Relaxed structures: Zr4Sn2CN

In Zr4Sn2CN, every Sn atom was replaced by Ge or Pt. Each began in the structure of Zr4Sn2CN, and the atoms and the lattice relaxed within its symmetry.

Zr4Sn2CN (P-3m1), relaxed in optB88-vdW (VASP):
{"group": "P-3m1", "cell": {"a": 3.35, "c": 14.647}, "sites": [["C", "1a", 0, 0, 0], ["N", "1b", 0, 0, 0.5], ["Sn", "2d", "1/3", "2/3", 0.7487], ["Zr", "2d", "1/3", "2/3", 0.086], ["Zr", "2d", "1/3", "2/3", 0.4153]]}

Zr4Sn2CN (P-3m1), relaxed in OFR2 (VASP):
{"group": "P-3m1", "cell": {"a": 3.325, "c": 14.545}, "sites": [["C", "1a", 0, 0, 0], ["N", "1b", 0, 0, 0.5], ["Sn", "2d", "1/3", "2/3", 0.7485], ["Zr", "2d", "1/3", "2/3", 0.0866], ["Zr", "2d", "1/3", "2/3", 0.4151]]}

Zr4Sn2CN (P-3m1), relaxed in HSE06 (our DFT code):
{"group": "P-3m1", "cell": {"a": 3.322, "c": 14.63}, "sites": [["C", "1a", 0, 0, 0], ["N", "1b", 0, 0, 0.5], ["Sn", "2d", "1/3", "2/3", 0.7484], ["Zr", "2d", "1/3", "2/3", 0.0856], ["Zr", "2d", "1/3", "2/3", 0.4162]]}

Zr4Sn2CN (P-3m1), relaxed in LDA (CP2K):
{"group": "P-3m1", "cell": {"a": 3.286, "c": 14.399}, "sites": [["C", "1a", 0, 0, 0], ["N", "1b", 0, 0, 0.5], ["Sn", "2d", "1/3", "2/3", 0.7487], ["Zr", "2d", "1/3", "2/3", 0.0866], ["Zr", "2d", "1/3", "2/3", 0.4152]]}

Zr4Ge2CN (P-3m1), relaxed in PBEsol (our DFT code):
{"group": "P-3m1", "cell": {"a": 3.272, "c": 13.632}, "sites": [["C", "1a", 0, 0, 0], ["Ge", "2d", "1/3", "2/3", 0.7486], ["N", "1b", 0, 0, 0.5], ["Zr", "2d", "1/3", "2/3", 0.0937], ["Zr", "2d", "1/3", "2/3", 0.4088]]}

Zr4Ge2CN (P-3m1), relaxed in optB88-vdW (VASP):
{"group": "P-3m1", "cell": {"a": 3.316, "c": 13.741}, "sites": [["C", "1a", 0, 0, 0], ["Ge", "2d", "1/3", "2/3", 0.7486], ["N", "1b", 0, 0, 0.5], ["Zr", "2d", "1/3", "2/3", 0.0935], ["Zr", "2d", "1/3", "2/3", 0.4088]]}

Zr4Ge2CN (P-3m1), relaxed in r2SCAN+SOC (our DFT code):
{"group": "P-3m1", "cell": {"a": 3.313, "c": 13.633}, "sites": [["C", "1a", 0, 0, 0], ["Ge", "2d", "1/3", "2/3", 0.7483], ["N", "1b", 0, 0, 0.5], ["Zr", "2d", "1/3", "2/3", 0.0942], ["Zr", "2d", "1/3", "2/3", 0.4084]]}

Zr4Ge2CN (P-3m1), relaxed in OFR2 (VASP):
{"group": "P-3m1", "cell": {"a": 3.296, "c": 13.58}, "sites": [["C", "1a", 0, 0, 0], ["Ge", "2d", "1/3", "2/3", 0.7483], ["N", "1b", 0, 0, 0.5], ["Zr", "2d", "1/3", "2/3", 0.0946], ["Zr", "2d", "1/3", "2/3", 0.4083]]}

Zr4Ge2CN (P-3m1), relaxed in HSE06 (our DFT code):
{"group": "P-3m1", "cell": {"a": 3.289, "c": 13.647}, "sites": [["C", "1a", 0, 0, 0], ["Ge", "2d", "1/3", "2/3", 0.7481], ["N", "1b", 0, 0, 0.5], ["Zr", "2d", "1/3", "2/3", 0.0935], ["Zr", "2d", "1/3", "2/3", 0.4083]]}

Zr4Ge2CN (P-3m1), relaxed in LDA (CP2K):
{"group": "P-3m1", "cell": {"a": 3.251, "c": 13.505}, "sites": [["C", "1a", 0, 0, 0], ["Ge", "2d", "1/3", "2/3", 0.7486], ["N", "1b", 0, 0, 0.5], ["Zr", "2d", "1/3", "2/3", 0.094], ["Zr", "2d", "1/3", "2/3", 0.4087]]}

Zr4Pt2CN (P-3m1), relaxed in PBEsol (our DFT code):
{"group": "P-3m1", "cell": {"a": 3.27, "c": 13.503}, "sites": [["C", "1a", 0, 0, 0], ["N", "1b", 0, 0, 0.5], ["Pt", "2d", "1/3", "2/3", 0.7471], ["Zr", "2d", "1/3", "2/3", 0.0975], ["Zr", "2d", "1/3", "2/3", 0.4054]]}

Zr4Pt2CN (P-3m1), relaxed in r2SCAN+SOC (our DFT code):
{"group": "P-3m1", "cell": {"a": 3.329, "c": 13.428}, "sites": [["C", "1a", 0, 0, 0], ["N", "1b", 0, 0, 0.5], ["Pt", "2d", "1/3", "2/3", 0.7463], ["Zr", "2d", "1/3", "2/3", 0.0985], ["Zr", "2d", "1/3", "2/3", 0.4032]]}

Zr4Pt2CN (P-3m1), relaxed in OFR2 (VASP):
{"group": "P-3m1", "cell": {"a": 3.312, "c": 13.365}, "sites": [["C", "1a", 0, 0, 0], ["N", "1b", 0, 0, 0.5], ["Pt", "2d", "1/3", "2/3", 0.7468], ["Zr", "2d", "1/3", "2/3", 0.0989], ["Zr", "2d", "1/3", "2/3", 0.4038]]}

Zr4Pt2CN (P-3m1), relaxed in HSE06 (our DFT code):
{"group": "P-3m1", "cell": {"a": 3.296, "c": 13.522}, "sites": [["C", "1a", 0, 0, 0], ["N", "1b", 0, 0, 0.5], ["Pt", "2d", "1/3", "2/3", 0.7463], ["Zr", "2d", "1/3", "2/3", 0.0974], ["Zr", "2d", "1/3", "2/3", 0.4046]]}

Zr4Ge2CN (P-3m1), held on the lattice of Zr4Sn2CN, relaxed in r2SCAN (our DFT code):
{"group": "P-3m1", "cell": {"a": 3.342, "c": 14.624}, "sites": [["C", "1a", 0, 0, 0], ["Ge", "2d", "1/3", "2/3", 0.7479], ["N", "1b", 0, 0, 0.5], ["Zr", "2d", "1/3", "2/3", 0.0896], ["Zr", "2d", "1/3", "2/3", 0.4115]]}

Zr4Ge2CN (P-3m1), held on the lattice of Zr4Sn2CN, relaxed in PBEsol (our DFT code):
{"group": "P-3m1", "cell": {"a": 3.307, "c": 14.544}, "sites": [["C", "1a", 0, 0, 0], ["Ge", "2d", "1/3", "2/3", 0.748], ["N", "1b", 0, 0, 0.5], ["Zr", "2d", "1/3", "2/3", 0.0899], ["Zr", "2d", "1/3", "2/3", 0.4119]]}

Zr4Ge2CN (P-3m1), held on the lattice of Zr4Sn2CN, relaxed in r2SCAN+SOC (our DFT code):
{"group": "P-3m1", "cell": {"a": 3.342, "c": 14.617}, "sites": [["C", "1a", 0, 0, 0], ["Ge", "2d", "1/3", "2/3", 0.7479], ["N", "1b", 0, 0, 0.5], ["Zr", "2d", "1/3", "2/3", 0.0897], ["Zr", "2d", "1/3", "2/3", 0.4115]]}

Zr4Ge2CN (P-3m1), held on the lattice of Zr4Sn2CN, relaxed in OFR2 (VASP):
{"group": "P-3m1", "cell": {"a": 3.325, "c": 14.545}, "sites": [["C", "1a", 0, 0, 0], ["Ge", "2d", "1/3", "2/3", 0.7478], ["N", "1b", 0, 0, 0.5], ["Zr", "2d", "1/3", "2/3", 0.0903], ["Zr", "2d", "1/3", "2/3", 0.4115]]}

Zr4Ge2CN (P-3m1), held on the lattice of Zr4Sn2CN, relaxed in HSE06 (our DFT code):
{"group": "P-3m1", "cell": {"a": 3.322, "c": 14.63}, "sites": [["C", "1a", 0, 0, 0], ["Ge", "2d", "1/3", "2/3", 0.7476], ["N", "1b", 0, 0, 0.5], ["Zr", "2d", "1/3", "2/3", 0.0887], ["Zr", "2d", "1/3", "2/3", 0.4122]]}
